Relaxed structures: CuHg2InS4

In CuHg2InS4, one Cu atom in 4 was replaced by Ni, Zn or Pb. All runs used one cell of 32 atoms, in which the atoms and the lattice relaxed.

CuHg2InS4 (Pmn21), relaxed in r2SCAN+rVV10:
{"group": "Pmn2_1", "cell": {"a": 7.971, "b": 7.024, "c": 6.623}, "sites": [["Cu", "2a", 0, 0.1621, 0.9991], ["Hg", "4b", 0.2489, 0.3318, 0.493], ["In", "2a", 0, 0.8375, 0.4975], ["S", "2a", 0, 0.1579, 0.6539], ["S", "2a", 0, 0.8604, 0.1235], ["S", "4b", 0.2353, 0.3207, 0.1068]]}

Ni substituting for Cu in CuHg2InS4 (Pmn21), 1 in 4, spin-polarized, relaxed in r2SCAN:
32
Lattice="0 7.0342 6.6876 0 -6.9972 6.6487 8.0419 0.0185 6.6682" pbc="T T T"
S 0 -1.12 2.3
In 0 1.121 3.353
S 4.043 1.149 5.646
S 0 -5.992 5.834
S 1.891 -2.171 5.927
S 0 0.919 5.853
Hg 2.013 -4.636 6.713
Ni 0 -1.184 6.695
In 4.039 -1.116 6.68
Hg 2.009 2.308 6.712
Cu 0 5.905 6.689
S 0 -1.077 8.974
S 4.014 -0.954 9.167
S 4.028 6.062 9.187
S 2.115 -4.744 9.285
S 2.123 2.259 9.286
S 5.927 2.272 9.304
Cu 4.018 -5.847 9.995
Hg 6.025 -2.309 10.022
In 0 1.176 10.035
Cu 4.024 1.169 10.015
Hg 2.017 4.707 10.042
Hg 2 -2.287 10.061
Hg 6.042 4.728 10.081
S 3.999 1.168 12.314
S 1.883 -2.222 12.628
S 6.151 -2.153 12.596
S 6.159 4.794 12.648
In 4.003 -1.097 13.348
Hg 6.028 -4.618 13.382
Hg 6.033 2.326 13.381
S 5.919 2.278 15.955

Ni substituting for Cu in CuHg2InS4 (Pmn21), 1 in 4, spin-polarized, relaxed in PBEsol:
32
Lattice="0 6.9552 6.6087 0 -6.9555 6.609 7.9639 -0.0002 6.6088" pbc="T T T"
S 0 -1.127 2.276
In 0 1.121 3.317
S 3.991 1.131 5.584
S 0 -5.969 5.811
S 0 0.866 5.812
S 1.814 -2.171 5.899
Ni 0 -1.163 6.642
In 3.985 -1.13 6.623
Hg 1.97 2.274 6.645
Cu 0 5.834 6.613
Hg 1.998 -4.613 6.655
S 0 -1.128 8.857
S 3.977 -0.97 9.109
S 3.987 5.985 9.109
S 2.119 -4.725 9.202
S 2.115 2.222 9.196
S 5.845 2.231 9.202
Cu 3.985 -5.819 9.92
In 0 1.12 9.935
Cu 3.979 1.136 9.92
Hg 1.976 -2.296 9.974
Hg 5.974 -2.307 9.961
Hg 1.99 4.648 9.961
Hg 5.988 4.659 9.974
S 3.972 1.131 12.192
S 1.852 -2.242 12.517
S 6.15 -2.171 12.508
S 6.112 4.714 12.517
In 3.979 -1.13 13.232
Hg 5.966 -4.614 13.264
Hg 5.994 2.274 13.254
S 5.849 2.221 15.805

Ni substituting for Cu in CuHg2InS4 (Pmn21), 1 in 4, spin-polarized, relaxed in r2SCAN+rVV10:
32
Lattice="0 6.9984 6.6644 0 -6.9556 6.6194 7.9936 0.0214 6.6419" pbc="T T T"
S 0 -1.115 2.287
In 0 1.118 3.34
S 4.021 1.149 5.619
S 0 -5.954 5.81
S 0 0.91 5.831
S 1.877 -2.158 5.899
Hg 2.002 -4.605 6.692
Ni 0 -1.182 6.671
In 4.017 -1.109 6.652
Hg 1.994 2.292 6.688
Cu 0 5.877 6.667
S 0 -1.067 8.933
S 3.99 -0.942 9.13
S 2.107 -4.707 9.246
S 2.115 2.253 9.246
S 4.004 6.035 9.153
S 5.887 2.27 9.268
Cu 3.994 -5.809 9.954
Hg 1.987 -2.266 10.026
Hg 5.988 -2.294 9.985
In 0 1.176 9.998
Cu 4 1.168 9.976
Hg 2.005 4.683 10.008
Hg 6.006 4.711 10.049
S 3.972 1.17 12.261
S 6.117 -2.136 12.541
S 1.865 -2.209 12.577
S 6.128 4.768 12.6
Hg 5.991 -4.583 13.334
In 3.977 -1.087 13.294
Hg 5.999 2.314 13.329
S 5.879 2.274 15.888

Zn substituting for Cu in CuHg2InS4 (Pmn21), 1 in 4, relaxed in r2SCAN:
32
Lattice="0 7.1036 6.7081 0 -7.093 6.6969 8.0453 0.0053 6.7025" pbc="T T T"
S 0 -1.102 2.29
In 0 1.143 3.362
S 4.026 1.133 5.665
S 0 -6.121 5.832
S 0 1.043 5.874
S 1.931 -2.293 5.969
Zn 0 -1.144 6.714
In 4.041 -1.118 6.728
Cu 0 5.944 6.686
Hg 1.997 -4.809 6.776
Hg 2.088 2.384 6.789
S 0 -1.115 9.066
S 4.024 -0.967 9.221
S 4.021 6.131 9.226
S 2.119 -4.823 9.342
S 5.926 2.276 9.348
S 2.136 2.29 9.358
Hg 6.057 -2.335 10.042
Hg 1.988 4.764 10.048
Cu 4.016 -5.938 10.061
Hg 2.072 -2.373 10.113
In 0 1.191 10.053
Cu 4.029 1.161 10.066
Hg 5.973 4.725 10.118
S 4.019 1.139 12.367
S 1.904 -2.265 12.684
S 6.114 -2.288 12.672
S 6.141 4.833 12.689
In 4.004 -1.113 13.43
Hg 6.048 -4.803 13.479
Hg 5.957 2.39 13.491
S 5.909 2.295 16.061

Zn substituting for Cu in CuHg2InS4 (Pmn21), 1 in 4, relaxed in PBEsol:
32
Lattice="0 7.0373 6.6407 0 -7.029 6.6319 7.9969 0.0041 6.6363" pbc="T T T"
S 0 -1.113 2.259
In 0 1.135 3.318
S 4.003 1.139 5.604
S 0 -6.07 5.8
S 0 1.039 5.829
S 1.915 -2.281 5.904
Zn 0 -1.14 6.649
Cu 0 5.882 6.615
Hg 1.986 -4.76 6.703
In 4.024 -1.111 6.663
Hg 2.067 2.356 6.717
S 0 -1.122 8.988
S 2.125 -4.779 9.246
S 4 -0.958 9.153
S 3.997 6.076 9.157
S 2.141 2.271 9.263
S 5.872 2.254 9.25
Hg 6.019 -2.311 9.946
Cu 3.993 -5.88 9.96
Hg 2.055 -2.352 10.008
In 0 1.189 9.957
Cu 4.004 1.153 9.964
Hg 1.978 4.722 9.95
Hg 5.942 4.681 10.012
S 3.994 1.143 12.24
S 6.082 -2.277 12.541
S 1.874 -2.253 12.555
S 6.123 4.78 12.559
Hg 6.011 -4.756 13.34
In 3.973 -1.107 13.299
Hg 5.93 2.36 13.353
S 5.856 2.275 15.899

Zn substituting for Cu in CuHg2InS4 (Pmn21), 1 in 4, relaxed in r2SCAN+rVV10:
32
Lattice="0 7.0662 6.6819 0 -7.0552 6.6702 7.993 0.0055 6.6761" pbc="T T T"
S 0 -1.094 2.274
In 0 1.141 3.349
S 4 1.128 5.637
S 0 -6.093 5.806
S 1.917 -2.288 5.943
S 0 1.038 5.852
Zn 0 -1.141 6.686
In 4.017 -1.115 6.7
Cu 0 5.91 6.659
Hg 1.983 -4.785 6.753
Hg 2.075 2.368 6.768
S 0 -1.112 9.027
S 3.998 -0.958 9.184
S 3.995 6.103 9.19
S 2.11 -4.791 9.303
S 2.127 2.284 9.322
S 5.883 2.269 9.309
Cu 3.989 -5.904 10.021
Hg 6.019 -2.317 10.009
In 0 1.187 10.011
Cu 4.004 1.157 10.026
Hg 1.974 4.743 10.015
Hg 2.058 -2.358 10.078
Hg 5.935 4.703 10.083
S 3.993 1.134 12.313
S 1.886 -2.26 12.632
S 6.076 -2.283 12.619
S 6.107 4.801 12.638
Hg 6.01 -4.779 13.429
In 3.976 -1.109 13.377
Hg 5.918 2.373 13.445
S 5.866 2.289 15.998

Pb substituting for Cu in CuHg2InS4 (Pmn21), 1 in 4, relaxed in r2SCAN:
32
Lattice="0 7.1702 6.7297 0 -7.1287 6.6857 8.2608 0.0208 6.7077" pbc="T T T"
S 0 -1.083 2.415
In 0 1.268 3.318
S 4.099 1.12 5.675
S 2.459 -2.536 5.812
S 0 1.419 5.814
S 0 -6.077 5.913
Pb 0 -1.278 6.544
In 4.262 -1.124 6.736
Hg 2.125 -4.92 6.802
Hg 2.217 2.469 6.785
Cu 0 6.066 6.8
S 4.114 -0.929 9.219
S 4.147 6.22 9.241
S 0 -1.093 9.329
S 2.205 -4.823 9.357
S 2.189 2.288 9.367
S 6.056 2.326 9.379
Hg 6.158 -2.347 9.906
Hg 2.103 4.802 9.928
Cu 4.134 -5.943 10.046
Cu 4.127 1.206 10.068
In 0 1.276 10.126
Hg 2.169 -2.356 10.159
Hg 6.092 4.794 10.181
S 4.162 1.141 12.382
S 5.802 -2.516 12.52
S 1.875 -2.2 12.742
S 6.386 4.95 12.764
In 3.998 -1.104 13.444
Hg 6.136 -4.899 13.51
Hg 6.043 2.489 13.493
S 6.072 2.308 16.075

Pb substituting for Cu in CuHg2InS4 (Pmn21), 1 in 4, relaxed in PBEsol:
32
Lattice="0 7.0999 6.673 0 -7.0671 6.6383 8.1888 0.0164 6.6557" pbc="T T T"
S 0 -1.101 2.367
In 0 1.25 3.268
S 4.067 1.125 5.624
S 2.413 -2.519 5.756
S 0 1.423 5.76
S 0 -6.042 5.896
Pb 0 -1.252 6.516
In 4.22 -1.115 6.687
Hg 2.186 2.429 6.736
Cu 0 5.986 6.728
Hg 2.099 -4.87 6.75
S 4.075 -0.925 9.167
S 4.114 6.159 9.185
S 2.21 -4.782 9.283
S 0 -1.105 9.29
S 2.193 2.266 9.289
S 5.979 2.301 9.301
Hg 6.106 -2.326 9.832
Hg 2.082 4.758 9.849
Cu 4.099 -5.893 9.974
Cu 4.09 1.191 9.992
Hg 2.147 -2.344 10.081
In 0 1.272 10.057
Hg 6.042 4.739 10.098
S 4.122 1.141 12.279
S 5.776 -2.503 12.412
S 1.855 -2.2 12.638
S 6.334 4.884 12.655
In 3.969 -1.099 13.342
Hg 6.09 -4.854 13.406
Hg 6.003 2.445 13.392
S 5.996 2.283 15.945

Pb substituting for Cu in CuHg2InS4 (Pmn21), 1 in 4, relaxed in r2SCAN+rVV10:
32
Lattice="0 7.1293 6.6938 0 -7.084 6.6458 8.2201 0.0226 6.6698" pbc="T T T"
S 0 -1.067 2.406
In 0 1.272 3.319
S 4.083 1.117 5.64
S 2.474 -2.542 5.768
S 0 1.39 5.808
S 0 -6.038 5.867
Pb 0 -1.312 6.472
In 4.247 -1.117 6.7
Hg 2.215 2.455 6.743
Hg 2.106 -4.9 6.778
Cu 0 6.04 6.773
S 0 -1.086 9.242
S 4.092 -0.913 9.171
S 4.128 6.194 9.195
S 2.197 -4.782 9.315
S 2.184 2.283 9.311
S 6.024 2.325 9.339
Hg 6.131 -2.324 9.848
Hg 2.089 4.783 9.872
Cu 4.115 -5.895 9.988
Cu 4.105 1.212 10.012
Hg 2.155 -2.324 10.105
In 0 1.275 10.05
Hg 6.065 4.783 10.129
S 4.137 1.139 12.31
S 5.746 -2.52 12.438
S 1.852 -2.184 12.671
S 6.368 4.923 12.695
Hg 6.114 -4.877 13.447
In 3.973 -1.094 13.37
Hg 6.005 2.478 13.413
S 6.036 2.305 15.981
